Relaxed structures: LaBiAl2O6

In LaBiAl2O6, every La atom was replaced by Sc, Ti or Lu. Each began in the structure of LaBiAl2O6, and the atoms and the lattice relaxed within its symmetry.

LuBiAl2O6 (P4/mmm), held on the lattice of LaBiAl2O6, relaxed in LDA (VASP):
{"group": "P4/mmm", "cell": {"a": 3.736, "c": 7.461}, "sites": [["Al", "2g", 0, 0, 0.256], ["Bi", "1c", 0.5, 0.5, 0], ["Lu", "1d", 0.5, 0.5, 0.5], ["O", "1a", 0, 0, 0], ["O", "1b", 0, 0, 0.5], ["O", "4i", 0, 0.5, 0.261]]}
